Relaxed structures: TiRu

In TiRu, one Ru atom in 16 was replaced by Mg, Al or Zn. All runs used one cell of 32 atoms, in which the atoms and the lattice relaxed.

TiRu (Pm-3m), relaxed in vdW-DF3-opt1 (Quantum ESPRESSO):
{"group": "Pm-3m", "cell": {"a": 3.053}, "sites": [["Ru", "1b", 0.5, 0.5, 0.5], ["Ti", "1a", 0, 0, 0]]}

Mg substituting for Ru in TiRu (Pm-3m), 1 in 16, relaxed in r2SCAN (our DFT code):
{"group": "Fm-3m", "cell": {"a": 12.309}, "sites": [["Mg", "4b", 0, 0, 0.5], ["Ru", "4a", 0, 0, 0], ["Ru", "8c", 0.25, 0.25, 0.25], ["Ru", "24d", 0, 0.25, 0.25], ["Ru", "24e", 0, 0, 0.2511], ["Ti", "32f", 0.1242, 0.1242, 0.1242], ["Ti", "32f", 0.1274, 0.1274, 0.3726]]}

Mg substituting for Ru in TiRu (Pm-3m), 1 in 16, relaxed in PBEsol (our DFT code):
{"group": "Fm-3m", "cell": {"a": 12.227}, "sites": [["Mg", "4b", 0, 0, 0.5], ["Ru", "4a", 0, 0, 0], ["Ru", "8c", 0.25, 0.25, 0.25], ["Ru", "24d", 0, 0.25, 0.25], ["Ru", "24e", 0, 0, 0.251], ["Ti", "32f", 0.1241, 0.1241, 0.1241], ["Ti", "32f", 0.1275, 0.1275, 0.3725]]}

Mg substituting for Ru in TiRu (Pm-3m), 1 in 16, relaxed in vdW-DF3-opt1 (Quantum ESPRESSO):
{"group": "Fm-3m", "cell": {"a": 12.249}, "sites": [["Mg", "4b", 0, 0, 0.5], ["Ru", "4a", 0, 0, 0], ["Ru", "8c", 0.25, 0.25, 0.25], ["Ru", "24d", 0, 0.25, 0.25], ["Ru", "24e", 0, 0, 0.2513], ["Ti", "32f", 0.1241, 0.1241, 0.1241], ["Ti", "32f", 0.1275, 0.1275, 0.3725]]}

Mg substituting for Ru in TiRu (Pm-3m), 1 in 16, relaxed in r2SCAN+SOC (our DFT code):
{"group": "Fm-3m", "cell": {"a": 12.31}, "sites": [["Mg", "4b", 0, 0, 0.5], ["Ru", "4a", 0, 0, 0], ["Ru", "8c", 0.25, 0.25, 0.25], ["Ru", "24d", 0, 0.25, 0.25], ["Ru", "24e", 0, 0, 0.2511], ["Ti", "32f", 0.1242, 0.1242, 0.1242], ["Ti", "32f", 0.1274, 0.1274, 0.3726]]}

Mg substituting for Ru in TiRu (Pm-3m), 1 in 16, relaxed in HSE06 (our DFT code):
{"group": "Fm-3m", "cell": {"a": 12.262}, "sites": [["Mg", "4b", 0, 0, 0.5], ["Ru", "4a", 0, 0, 0], ["Ru", "8c", 0.25, 0.25, 0.25], ["Ru", "24d", 0, 0.25, 0.25], ["Ru", "24e", 0, 0, 0.2508], ["Ti", "32f", 0.1243, 0.1243, 0.1243], ["Ti", "32f", 0.1271, 0.1271, 0.3729]]}

Al substituting for Ru in TiRu (Pm-3m), 1 in 16, relaxed in r2SCAN (our DFT code):
{"group": "Fm-3m", "cell": {"a": 12.289}, "sites": [["Al", "4b", 0, 0, 0.5], ["Ru", "4a", 0, 0, 0], ["Ru", "8c", 0.25, 0.25, 0.25], ["Ru", "24d", 0, 0.25, 0.25], ["Ru", "24e", 0, 0, 0.2524], ["Ti", "32f", 0.1245, 0.1245, 0.1245], ["Ti", "32f", 0.1271, 0.1271, 0.3729]]}

Al substituting for Ru in TiRu (Pm-3m), 1 in 16, relaxed in PBEsol (our DFT code):
{"group": "Fm-3m", "cell": {"a": 12.208}, "sites": [["Al", "4b", 0, 0, 0.5], ["Ru", "4a", 0, 0, 0], ["Ru", "8c", 0.25, 0.25, 0.25], ["Ru", "24d", 0, 0.25, 0.25], ["Ru", "24e", 0, 0, 0.2523], ["Ti", "32f", 0.1244, 0.1244, 0.1244], ["Ti", "32f", 0.1272, 0.1272, 0.3728]]}

Al substituting for Ru in TiRu (Pm-3m), 1 in 16, relaxed in vdW-DF3-opt1 (Quantum ESPRESSO):
{"group": "Fm-3m", "cell": {"a": 12.231}, "sites": [["Al", "4b", 0, 0, 0.5], ["Ru", "4a", 0, 0, 0], ["Ru", "8c", 0.25, 0.25, 0.25], ["Ru", "24d", 0, 0.25, 0.25], ["Ru", "24e", 0, 0, 0.2524], ["Ti", "32f", 0.1244, 0.1244, 0.1244], ["Ti", "32f", 0.1272, 0.1272, 0.3728]]}

Al substituting for Ru in TiRu (Pm-3m), 1 in 16, relaxed in r2SCAN+SOC (our DFT code):
{"group": "Fm-3m", "cell": {"a": 12.29}, "sites": [["Al", "4b", 0, 0, 0.5], ["Ru", "4a", 0, 0, 0], ["Ru", "8c", 0.25, 0.25, 0.25], ["Ru", "24d", 0, 0.25, 0.25], ["Ru", "24e", 0, 0, 0.2524], ["Ti", "32f", 0.1245, 0.1245, 0.1245], ["Ti", "32f", 0.1271, 0.1271, 0.3729]]}

Al substituting for Ru in TiRu (Pm-3m), 1 in 16, relaxed in HSE06 (our DFT code):
{"group": "Fm-3m", "cell": {"a": 12.243}, "sites": [["Al", "4b", 0, 0, 0.5], ["Ru", "4a", 0, 0, 0], ["Ru", "8c", 0.25, 0.25, 0.25], ["Ru", "24d", 0, 0.25, 0.25], ["Ru", "24e", 0, 0, 0.2522], ["Ti", "32f", 0.1246, 0.1246, 0.1246], ["Ti", "32f", 0.127, 0.127, 0.373]]}

Zn substituting for Ru in TiRu (Pm-3m), 1 in 16, relaxed in r2SCAN (our DFT code):
{"group": "Fm-3m", "cell": {"a": 12.28}, "sites": [["Ru", "4a", 0, 0, 0], ["Ru", "8c", 0.25, 0.25, 0.25], ["Ru", "24d", 0, 0.25, 0.25], ["Ru", "24e", 0, 0, 0.2509], ["Ti", "32f", 0.1248, 0.1248, 0.1248], ["Ti", "32f", 0.1259, 0.1259, 0.3741], ["Zn", "4b", 0, 0, 0.5]]}

Zn substituting for Ru in TiRu (Pm-3m), 1 in 16, relaxed in PBEsol (our DFT code):
{"group": "Fm-3m", "cell": {"a": 12.198}, "sites": [["Ru", "4a", 0, 0, 0], ["Ru", "8c", 0.25, 0.25, 0.25], ["Ru", "24d", 0, 0.25, 0.25], ["Ru", "24e", 0, 0, 0.2509], ["Ti", "32f", 0.1247, 0.1247, 0.1247], ["Ti", "32f", 0.126, 0.126, 0.374], ["Zn", "4b", 0, 0, 0.5]]}

Zn substituting for Ru in TiRu (Pm-3m), 1 in 16, relaxed in vdW-DF3-opt1 (Quantum ESPRESSO):
{"group": "Fm-3m", "cell": {"a": 12.221}, "sites": [["Ru", "4a", 0, 0, 0], ["Ru", "8c", 0.25, 0.25, 0.25], ["Ru", "24d", 0, 0.25, 0.25], ["Ru", "24e", 0, 0, 0.251], ["Ti", "32f", 0.1247, 0.1247, 0.1247], ["Ti", "32f", 0.126, 0.126, 0.374], ["Zn", "4b", 0, 0, 0.5]]}

Zn substituting for Ru in TiRu (Pm-3m), 1 in 16, relaxed in r2SCAN+SOC (our DFT code):
{"group": "Fm-3m", "cell": {"a": 12.281}, "sites": [["Ru", "4a", 0, 0, 0], ["Ru", "8c", 0.25, 0.25, 0.25], ["Ru", "24d", 0, 0.25, 0.25], ["Ru", "24e", 0, 0, 0.2509], ["Ti", "32f", 0.1248, 0.1248, 0.1248], ["Ti", "32f", 0.1259, 0.1259, 0.3741], ["Zn", "4b", 0, 0, 0.5]]}

Zn substituting for Ru in TiRu (Pm-3m), 1 in 16, relaxed in HSE06 (our DFT code):
{"group": "Fm-3m", "cell": {"a": 12.238}, "sites": [["Ru", "4a", 0, 0, 0], ["Ru", "8c", 0.25, 0.25, 0.25], ["Ru", "24d", 0, 0.25, 0.25], ["Ru", "24e", 0, 0, 0.2507], ["Ti", "32f", 0.1248, 0.1248, 0.1248], ["Ti", "32f", 0.1258, 0.1258, 0.3742], ["Zn", "4b", 0, 0, 0.5]]}
